Relaxed structures from a DFT study of Mg on Zr's site in ZrO2 (P42/nmc)

They can include metastable forms and reference structures, such as a clean host or a free molecule. Learned potentials proposed many of the starting structures, and made any amorphous part.

A periodic cell (MgO40Zr19, charge -2), relaxed in HSE06:
60
Lattice="3.6008 7.2017 -5.2272 3.6008 7.2017 5.2272 7.2017 -3.6008 -5.2272" pbc="T T T"
O 9.905 2.684 -8.145
O 8.133 4.497 -7.547
Zr 9.999 4.514 -6.557
Zr 6.352 4.504 -6.525
O 6.343 2.706 -5.551
O 9.867 2.692 -5.552
O 9.879 6.331 -5.558
O 6.313 6.315 -5.518
O 13.502 9.872 -5.525
O 8.097 8.119 -4.955
O 8.126 0.885 -4.912
O 4.512 4.492 -4.918
O 8.081 4.513 -4.914
O 11.689 8.097 -4.927
Zr 8.115 -0.928 -3.913
Zr 4.477 2.686 -3.935
Zr 8.105 2.7 -3.92
Zr 4.517 6.307 -3.896
Zr 8.088 6.323 -3.909
Zr 11.712 6.283 -3.947
Zr 8.089 9.893 -3.893
Zr 11.704 9.898 -3.922
O 6.311 -0.89 -2.928
O 2.685 2.693 -2.889
O 6.289 2.681 -2.931
O 9.921 2.725 -2.934
O 6.301 6.122 -2.944
O 9.896 6.294 -2.928
O 9.903 9.917 -2.916
O 6.303 10.077 -2.944
O 4.539 8.097 -2.367
O 8.067 8.102 -2.365
O 4.49 0.909 -2.326
O 8.098 0.945 -2.292
O 4.47 4.473 -2.286
O 8.112 4.46 -2.293
O 11.676 8.106 -2.318
O 8.138 11.729 -2.287
Zr 2.701 0.897 -1.311
Zr 6.303 0.945 -1.319
Zr 2.654 4.496 -1.299
Zr 9.909 4.451 -1.32
Zr 6.291 4.593 -1.292
Mg 6.301 8.098 -1.304
Zr 9.809 8.085 -1.327
Zr 6.32 11.608 -1.291
O 2.694 2.684 -0.29
O 6.311 2.726 -0.297
O 6.307 6.331 -0.253
O 9.931 6.267 -0.331
O 6.303 9.866 -0.253
O 0.907 0.88 0.271
O 4.494 4.506 0.31
O 8.12 4.497 0.3
O 4.334 8.101 0.322
O 8.277 8.099 0.326
Zr 4.53 6.313 1.294
Zr 8.095 6.312 1.276
O 6.323 6.308 2.337
O 4.517 8.095 2.899

A periodic cell (MgO40Zr19, charge +2), relaxed in DD-RSH-CAM:
60
Lattice="3.6008 7.2017 -5.2272 3.6008 7.2017 5.2272 7.2017 -3.6008 -5.2272" pbc="T T T"
O 9.726 2.587 -8.031
O 10.695 3.604 -7.87
O 10.073 6.219 -7.929
O 8.03 4.64 -7.513
Zr 6.17 4.424 -6.621
Zr 9.656 4.591 -6.285
O 6.311 2.656 -5.573
O 6.186 6.24 -5.537
O 13.541 9.875 -5.47
O 9.748 2.704 -5.419
O 9.856 6.341 -5.331
O 4.508 4.4 -5.123
O 8.082 0.897 -4.995
O 11.64 8.041 -5
O 7.971 8.085 -4.95
O 8.054 4.553 -4.89
Zr 4.586 6.196 -4.145
Zr 8.078 -0.842 -4.027
Zr 4.352 2.65 -4.02
Zr 11.505 9.743 -3.966
Zr 8.039 2.72 -3.913
Zr 11.721 6.162 -3.936
Zr 7.944 9.861 -3.914
Zr 8.053 6.381 -3.776
Zr 4.585 -0.839 -3.692
O 9.825 10.022 -2.959
O 6.171 2.725 -2.938
O 9.842 2.772 -2.855
O 2.667 2.531 -2.849
O 9.855 6.235 -2.791
O 6.201 6.285 -2.774
O 6.141 9.76 -2.841
O 4.318 4.466 -2.547
O 7.956 11.67 -2.467
O 8.072 1.016 -2.374
O 8.155 8.149 -2.415
O 11.652 8.115 -2.41
O 4.543 0.757 -2.301
O 8.022 4.43 -2.325
Zr 6.089 4.334 -1.567
Zr 9.851 4.492 -1.361
Zr 6.343 0.848 -1.278
Zr 2.661 0.887 -1.312
Zr 2.644 4.544 -1.263
Zr 9.862 8.023 -1.294
Mg 6.518 8.322 -1.294
Zr 6.23 11.677 -1.283
O 6.329 2.672 -0.301
O 2.738 2.758 -0.251
O 9.914 6.29 -0.182
O 6.236 9.955 -0.178
O 7.198 5.293 0.026
O 4.529 4.633 0.079
O 4.497 8.004 0.144
O 1.01 0.923 0.278
O 8.294 4.435 0.297
O 8.006 8.025 0.266
Zr 4.356 6.296 1.348
O 6.207 6.384 2.258
O 4.44 8.105 2.855

A periodic cell (MgO40Zr19, charge +1, net moment 1 μB), relaxed in DD-RSH-CAM:
60
Lattice="3.6008 7.2017 -5.2272 3.6008 7.2017 5.2272 7.2017 -3.6008 -5.2272" pbc="T T T"
O 9.845 2.641 -8.133
O 8.091 4.48 -7.63
Zr 9.884 4.514 -6.674
Zr 6.356 4.481 -6.569
O 6.341 2.759 -5.47
O 10.167 2.801 -5.524
O 6.165 6.237 -5.545
O 10.012 6.269 -5.477
O 13.538 10.028 -5.521
O 8.14 4.506 -5.012
O 8.087 8.024 -4.989
O 8.302 0.969 -4.885
O 11.921 8.098 -4.932
Zr 11.676 9.969 -3.978
Zr 8.151 -0.864 -3.878
Zr 8.133 2.736 -3.904
Zr 4.432 6.307 -3.94
Zr 8.088 6.253 -3.923
Zr 8.04 9.772 -3.888
Zr 4.598 2.737 -3.796
Zr 11.645 6.534 -3.68
O 6.296 6.17 -2.981
O 6.287 -0.873 -2.881
O 9.96 2.635 -2.913
O 2.72 2.761 -2.916
O 6.363 2.769 -2.864
O 9.883 9.883 -2.889
O 9.82 6.366 -2.825
O 6.31 10.071 -2.815
O 8.165 4.488 -2.351
O 4.458 8.036 -2.4
O 8.044 8.126 -2.413
O 8.189 11.811 -2.389
O 4.526 0.967 -2.327
O 8.072 0.955 -2.308
O 4.52 4.494 -2.326
O 11.655 8.071 -2.246
Mg 6.285 7.722 -1.657
Zr 6.327 11.931 -1.431
Zr 2.663 0.882 -1.313
Zr 6.3 0.85 -1.296
Zr 2.731 4.519 -1.269
Zr 6.343 4.495 -1.305
Zr 9.927 4.645 -1.264
Zr 9.732 8.189 -1.319
O 6.415 2.645 -0.273
O 2.725 2.669 -0.258
O 6.231 6.264 -0.272
O 9.915 6.414 -0.24
O 5.607 8.981 -0.155
O 7.779 11.548 0.217
O 0.919 0.946 0.293
O 4.524 4.372 0.261
O 8.113 4.571 0.259
O 8.16 8.222 0.285
O 4.702 8.277 0.433
Zr 8.094 6.426 1.24
Zr 4.609 6.083 1.255
O 6.345 6.409 2.319
O 4.478 8.236 2.927

A periodic cell (MgO40Zr19), relaxed in DD-RSH-CAM:
60
Lattice="3.6008 7.2017 -5.2272 3.6008 7.2017 5.2272 7.2017 -3.6008 -5.2272" pbc="T T T"
O 9.976 2.911 -8.148
O 7.988 4.485 -7.628
Zr 6.221 4.491 -6.563
Zr 9.672 4.552 -6.491
O 6.338 2.702 -5.599
O 13.571 9.841 -5.563
O 9.842 2.699 -5.524
O 6.264 6.278 -5.536
O 9.824 6.388 -5.544
O 8.092 0.95 -5.015
O 4.545 4.421 -5.014
O 8.116 4.541 -4.986
O 8.024 8.145 -4.991
O 11.719 8.136 -4.996
Zr 8.08 -0.805 -4.029
Zr 4.492 2.625 -3.972
Zr 8.098 2.729 -3.966
Zr 4.523 6.173 -4.006
Zr 8.099 6.382 -3.896
Zr 11.782 6.425 -3.9
Zr 8.026 9.859 -3.889
Zr 11.737 9.958 -3.944
O 6.286 2.704 -2.969
O 9.941 6.357 -2.96
O 9.891 9.887 -2.979
O 6.366 -1.143 -2.94
O 2.737 2.652 -2.868
O 9.881 2.745 -2.944
O 6.258 6.28 -2.921
O 6.226 9.938 -2.911
O 4.521 0.821 -2.365
O 8.051 0.901 -2.387
O 4.47 4.536 -2.372
O 8.104 4.557 -2.359
O 8.135 8.1 -2.413
O 11.78 8.136 -2.418
O 8.05 11.699 -2.383
Zr 9.902 8.09 -1.391
Zr 2.701 0.892 -1.308
Zr 6.296 0.978 -1.318
Zr 2.726 4.522 -1.29
Zr 9.889 4.451 -1.335
Zr 6.287 4.604 -1.349
Zr 6.231 11.566 -1.315
Mg 6.575 8.056 -1.184
O 4.565 8.091 -1.112
O 10.028 6.285 -0.377
O 2.638 2.722 -0.306
O 6.336 2.755 -0.35
O 6.352 6.243 -0.179
O 6.31 9.895 -0.189
O 8.224 4.497 0.24
O 4.444 4.478 0.253
O 4.395 8.108 0.309
O 8.246 8.053 0.262
O 0.976 0.877 0.478
Zr 4.505 6.189 1.328
Zr 8.073 6.27 1.289
O 6.275 6.299 2.348
O 4.505 8.102 2.915

A periodic cell (MgO40Zr19, charge -1, net moment 1 μB), relaxed in DD-RSH-CAM:
60
Lattice="3.6008 7.2017 -5.2272 3.6008 7.2017 5.2272 7.2017 -3.6008 -5.2272" pbc="T T T"
O 9.914 2.767 -8.149
O 8.061 4.509 -7.571
Zr 6.283 4.5 -6.548
Zr 9.81 4.547 -6.475
O 6.332 2.709 -5.588
O 9.832 2.695 -5.549
O 6.277 6.296 -5.532
O 9.828 6.389 -5.546
O 13.56 9.861 -5.543
O 8.086 0.938 -4.973
O 4.518 4.439 -4.976
O 8.139 4.541 -4.952
O 11.719 8.101 -4.972
O 8.032 8.152 -4.973
O 4.59 8.083 -4.616
Zr 4.477 2.633 -3.964
Zr 8.101 -0.798 -3.948
Zr 8.103 2.74 -3.944
Zr 4.518 6.176 -3.928
Zr 11.729 6.315 -3.939
Zr 8.098 6.375 -3.911
Zr 8.075 9.915 -3.909
Zr 11.72 9.902 -3.94
O 6.281 2.678 -2.967
O 9.902 9.916 -2.96
O 6.298 10.074 -2.951
O 6.318 -0.992 -2.925
O 2.698 2.659 -2.906
O 9.9 2.73 -2.949
O 6.31 6.132 -2.948
O 9.908 6.299 -2.94
O 8.112 8.094 -2.393
O 11.709 8.123 -2.371
O 4.501 0.886 -2.345
O 8.078 0.913 -2.349
O 4.455 4.508 -2.34
O 8.1 4.459 -2.32
O 8.114 11.721 -2.335
O 4.597 8.093 -1.944
Zr 9.863 8.076 -1.35
Zr 2.723 0.905 -1.289
Zr 6.299 0.971 -1.341
Zr 9.864 4.443 -1.325
Zr 2.664 4.522 -1.315
Zr 6.276 4.603 -1.32
Zr 6.3 11.58 -1.309
Mg 6.495 8.075 -1.211
O 2.641 2.725 -0.317
O 6.316 2.733 -0.333
O 10.009 6.256 -0.348
O 6.33 6.299 -0.233
O 6.319 9.856 -0.247
O 4.481 4.517 0.269
O 8.166 4.49 0.274
O 8.267 8.057 0.288
O 4.295 8.113 0.367
Zr 4.515 6.298 1.301
Zr 8.087 6.276 1.293
O 6.304 6.326 2.325
O 4.508 8.084 3.013

A periodic cell (MgO40Zr19, charge -2), relaxed in DD-RSH-CAM:
60
Lattice="3.6008 7.2017 -5.2272 3.6008 7.2017 5.2272 7.2017 -3.6008 -5.2272" pbc="T T T"
O 9.904 2.683 -8.157
O 8.131 4.497 -7.535
Zr 9.998 4.516 -6.556
Zr 6.354 4.502 -6.522
O 6.342 2.704 -5.564
O 9.867 2.694 -5.565
O 9.883 6.333 -5.572
O 6.314 6.315 -5.529
O 13.501 9.873 -5.538
O 8.13 0.886 -4.899
O 4.51 4.49 -4.904
O 8.076 4.512 -4.9
O 8.093 8.119 -4.941
O 11.688 8.098 -4.915
Zr 8.117 -0.926 -3.916
Zr 4.48 2.686 -3.931
Zr 8.104 2.699 -3.921
Zr 4.515 6.304 -3.897
Zr 8.09 6.323 -3.914
Zr 11.708 6.285 -3.947
Zr 8.09 9.896 -3.898
Zr 11.703 9.899 -3.923
O 6.301 6.116 -2.953
O 6.304 10.083 -2.953
O 6.315 -0.892 -2.942
O 2.683 2.689 -2.903
O 6.291 2.676 -2.944
O 9.918 2.729 -2.945
O 9.894 6.294 -2.941
O 9.902 9.918 -2.928
O 4.533 8.096 -2.361
O 8.073 8.103 -2.358
O 4.49 0.91 -2.316
O 8.099 0.944 -2.28
O 4.467 4.476 -2.273
O 8.111 4.461 -2.28
O 11.678 8.107 -2.306
O 8.14 11.726 -2.273
Zr 2.704 0.898 -1.309
Zr 6.302 0.947 -1.321
Zr 9.908 4.449 -1.321
Zr 2.653 4.497 -1.296
Zr 6.286 4.59 -1.292
Mg 6.302 8.099 -1.305
Zr 9.811 8.084 -1.327
Zr 6.322 11.608 -1.29
O 2.692 2.684 -0.301
O 6.311 2.725 -0.309
O 6.308 6.326 -0.259
O 9.928 6.265 -0.345
O 6.303 9.871 -0.259
O 0.911 0.879 0.284
O 4.495 4.508 0.324
O 8.122 4.499 0.312
O 4.326 8.102 0.333
O 8.284 8.098 0.335
Zr 4.527 6.311 1.295
Zr 8.1 6.311 1.28
O 6.322 6.313 2.324
O 4.518 8.093 2.909

A periodic cell (MgO40Zr19, charge +1, net moment 1 μB), relaxed in HSE06:
60
Lattice="3.6008 7.2017 -5.2272 3.6008 7.2017 5.2272 7.2017 -3.6008 -5.2272" pbc="T T T"
O 9.902 2.92 -8.121
O 10.067 5.976 -8.046
O 7.981 4.532 -7.559
Zr 6.164 4.528 -6.58
Zr 9.693 4.521 -6.412
O 13.521 9.853 -5.582
O 9.851 2.666 -5.519
O 6.315 2.765 -5.478
O 6.18 6.278 -5.521
O 9.803 6.385 -5.438
O 8.036 0.957 -4.989
O 4.436 4.421 -5.03
O 11.719 8.081 -4.963
O 8.162 4.556 -4.946
O 7.995 8.143 -4.945
Zr 4.268 6.24 -4.153
Zr 8.073 -0.806 -4.041
Zr 4.553 2.691 -3.913
Zr 8.066 2.729 -3.936
Zr 11.828 6.238 -3.948
Zr 8.308 6.4 -3.874
Zr 7.979 9.893 -3.856
Zr 11.638 9.876 -3.861
O 6.125 6.509 -3.034
O 9.832 2.909 -2.947
O 10.021 6.327 -2.86
O 6.186 9.949 -2.885
O 9.83 9.912 -2.858
O 2.782 2.69 -2.839
O 6.298 2.741 -2.811
O 5.395 7.425 -2.462
O 8.048 0.939 -2.386
O 4.537 4.623 -2.379
O 8.135 8.039 -2.354
O 11.76 8.205 -2.355
O 7.989 11.727 -2.385
O 4.568 0.756 -2.309
O 7.993 4.768 -2.33
Zr 2.72 0.859 -1.305
Zr 6.324 0.95 -1.274
Zr 2.754 4.498 -1.322
Zr 9.881 4.527 -1.346
Zr 9.906 8.145 -1.311
Zr 6.218 11.536 -1.295
Zr 6.283 4.478 -1.163
Mg 6.659 8.094 -0.962
O 2.637 2.721 -0.274
O 9.895 6.32 -0.274
O 6.321 2.682 -0.194
O 6.368 6.26 -0.203
O 6.28 9.855 -0.183
O 4.343 8.113 0.183
O 0.835 0.916 0.284
O 8.158 4.443 0.277
O 4.477 4.487 0.257
O 8.242 8.101 0.358
Zr 8.103 6.235 1.325
Zr 4.465 6.351 1.261
O 6.258 6.32 2.332
O 4.533 8.128 2.858

A periodic cell (MgO40Zr19, charge +1, net moment 1 μB), relaxed in DD-RSH-CAM:
60
Lattice="3.6008 7.2017 -5.2272 3.6008 7.2017 5.2272 7.2017 -3.6008 -5.2272" pbc="T T T"
O 9.901 2.919 -8.136
O 10.057 5.981 -8.055
O 7.976 4.536 -7.543
Zr 6.155 4.525 -6.581
Zr 9.679 4.527 -6.409
O 13.535 9.853 -5.594
O 9.844 2.669 -5.533
O 6.312 2.764 -5.49
O 6.162 6.276 -5.542
O 9.793 6.39 -5.449
O 8.031 0.958 -4.975
O 4.432 4.418 -5.018
O 11.725 8.08 -4.951
O 8.166 4.559 -4.931
O 7.987 8.143 -4.928
Zr 4.266 6.24 -4.158
Zr 8.067 -0.807 -4.042
Zr 11.833 6.235 -3.952
Zr 4.553 2.689 -3.914
Zr 8.067 2.729 -3.939
Zr 8.318 6.404 -3.866
Zr 7.978 9.9 -3.859
Zr 11.636 9.874 -3.86
O 6.127 6.511 -3.051
O 9.831 2.908 -2.959
O 2.78 2.69 -2.854
O 10.029 6.327 -2.873
O 9.829 9.914 -2.872
O 6.186 9.965 -2.904
O 6.299 2.741 -2.828
O 5.424 7.413 -2.457
O 8.046 0.939 -2.369
O 4.537 4.617 -2.365
O 7.988 11.72 -2.375
O 4.563 0.763 -2.295
O 8.001 4.769 -2.314
O 8.149 8.034 -2.343
O 11.761 8.215 -2.342
Zr 2.717 0.86 -1.301
Zr 6.321 0.952 -1.276
Zr 2.754 4.501 -1.322
Zr 9.885 4.526 -1.345
Zr 9.916 8.144 -1.309
Zr 6.216 11.53 -1.295
Zr 6.285 4.481 -1.166
Mg 6.686 8.084 -0.956
O 2.633 2.724 -0.289
O 9.906 6.319 -0.288
O 6.324 2.684 -0.209
O 6.372 6.256 -0.211
O 6.276 9.845 -0.199
O 4.329 8.111 0.202
O 0.838 0.917 0.301
O 8.158 4.442 0.293
O 4.474 4.491 0.266
O 8.242 8.096 0.371
Zr 8.095 6.23 1.33
Zr 4.461 6.353 1.262
O 6.255 6.32 2.318
O 4.533 8.128 2.872
